Monoclinic MgPb7SeS7 from first principles

MgPb7SeS7 was built from MgPb7Se8 (C2/m; itself made from PbSe by substitution) by replacing 87.5% of the Se by S in an ordered pattern.

Structure relaxed by r2SCAN in the program VASP. Also run on that structure: the hybrid HSE06 (VASP). Relaxed separately: PBEsol (VASP).

Computing times, on virtual CPUs of a shared Intel Xeon server
Method | k-points | One run
r2SCAN (VASP) | 6×3×6 | 3.3 min on 8 CPUs
PBEsol (VASP) | 6×3×6 | 3.8 min on 4 CPUs
HSE06 (VASP) | 3×2×3 | 9.1 min on 16 CPUs
One run is the wall time to compute the 16-atom cell from scratch, at fixed geometry with those k-points, plus any analysis of its bands, orbitals and charges, which differs between methods.

Spin-orbit coupling is left out of the properties listed below, though the crystal holds Pb. The formation energy's elemental references include the S8 molecule.

Property | r2SCAN | HSE06 | PBEsol
Band gap (eV) | 0.99 | 1.19 | 0.49
Formation energy (eV/atom) | −0.769 | n/a | −0.638
Volume per atom (Å³) | 26.01 | n/a | 25.06
Harmonic-mean electron mass (m_e) | 0.227 | n/a | 0.196
Harmonic-mean hole mass (m_e) | 0.29 | n/a | 0.26

In r2SCAN the gap is indirect; the valence edge is mainly S p and Pb s; the conduction edge is mainly Pb p and S s.

At 0 K, the machine-learned potential PET-OMAD-S finds no imaginary vibration in a supercell of 32 atoms.

The crystal is monoclinic (Cm). Its primitive cell in extended XYZ format, in Å:
16
Lattice="0 4.1696 0 -0.6212 0 7.2863 13.6933 -2.0848 0.03" pbc="T T T"
Mg -0.218 0 3.704
S 8.319 2.085 3.113
S 7.959 0 6.938
S 1.097 2.085 4.811
S 5.037 2.085 0.361
S 11.682 2.085 5.734
S 1.416 0 1.591
S 4.726 0 4.211
Se 11.962 0 2.446
Pb 6.345 2.085 5.493
Pb 6.717 0 1.83
Pb 9.99 0 4.602
Pb -0.583 2.085 7.248
Pb 3.054 2.085 2.752
Pb 10.203 2.085 0.968
Pb 2.868 0 6.342

Mg has 4 S at 2.67 to 2.70 and 2 Se at 2.88 Å.